Relaxed structures: YSc4Hf

Films of YSc4Hf were cut with (010) or (110) faces. Each has the bulk's composition, and bare surfaces. Indices refer to the conventional cell of the ordered crystal (Amm2). The in-plane lattice was held at the bulk's, and all atoms relaxed.

The (010) surface of YSc4Hf (Amm2), 9.8 Å film, relaxed in PBEsol:
36
Lattice="17.2933 0 0 0 5.132 0 0 0 21.1884" pbc="T T F"
Sc 1.561 2.566 6.31
Y 9.025 0 6.44
Sc 13.858 0 6.421
Sc 3.587 0 6.541
Sc 6.363 2.566 6.658
Hf 11.974 2.566 6.832
Y 0.098 0 7.718
Sc 15.066 2.566 7.977
Hf 3.953 2.566 8.311
Sc 5.908 0 8.353
Sc 11.471 0 8.395
Sc 9.538 2.566 8.386
Sc 1.086 2.566 9.484
Sc 2.987 0 9.627
Sc 14.317 0 9.606
Hf 12.392 2.566 9.827
Sc 6.624 2.566 9.938
Y 8.645 0 10.019
Y 17.291 0 11.169
Sc 15.271 2.566 11.25
Hf 3.745 2.566 11.362
Sc 5.67 0 11.583
Sc 11.633 0 11.562
Sc 9.733 2.566 11.704
Sc 2.824 0 12.794
Sc 14.554 0 12.835
Sc 0.891 2.566 12.803
Hf 12.599 2.566 12.877
Sc 6.42 2.566 13.211
Y 8.744 0 13.47
Hf 3.327 2.566 14.356
Sc 15.01 2.566 14.53
Sc 12.234 0 14.647
Y 0.379 0 14.748
Sc 5.212 0 14.767
Sc 10.207 2.566 14.878

The (110) surface of YSc4Hf (Amm2), 8.3 Å film, relaxed in PBEsol:
36
Lattice="17.2933 0 0 0 6.0895 0 0 0 19.9039" pbc="T T F"
Y 8.477 4.783 6.486
Sc 3.102 5.214 6.546
Sc 10.113 1.697 6.639
Sc 14.071 5.263 6.662
Hf 4.002 2.125 6.822
Sc 15.026 2.131 6.768
Y 17.209 4.509 7.655
Sc 6.825 1.247 7.793
Sc 1.182 1.411 7.751
Sc 11.502 4.234 7.975
Sc 5.625 4.388 8.016
Hf 12.59 1.208 8.267
Sc 2.875 3.552 9.147
Hf 3.744 0.496 9.206
Sc 9.67 0.267 9.314
Sc 15.343 0.416 9.257
Y 8.699 3.305 9.347
Sc 14.335 3.561 9.37
Sc 5.689 2.455 10.534
Y 0.052 2.712 10.557
Sc 6.697 5.601 10.647
Sc 1.023 5.75 10.59
Hf 12.391 5.52 10.698
Sc 11.522 2.465 10.757
Hf 3.944 4.808 11.637
Sc 14.271 1.629 11.888
Sc 2.856 1.782 11.929
Sc 15.472 4.77 12.111
Y 8.562 1.507 12.249
Sc 9.829 4.605 12.152
Sc 6.379 3.886 13.136
Hf 12.649 3.892 13.082
Sc 5.424 0.754 13.242
Sc 1.466 4.319 13.264
Sc 11.749 0.802 13.357
Y 17.124 1.233 13.417
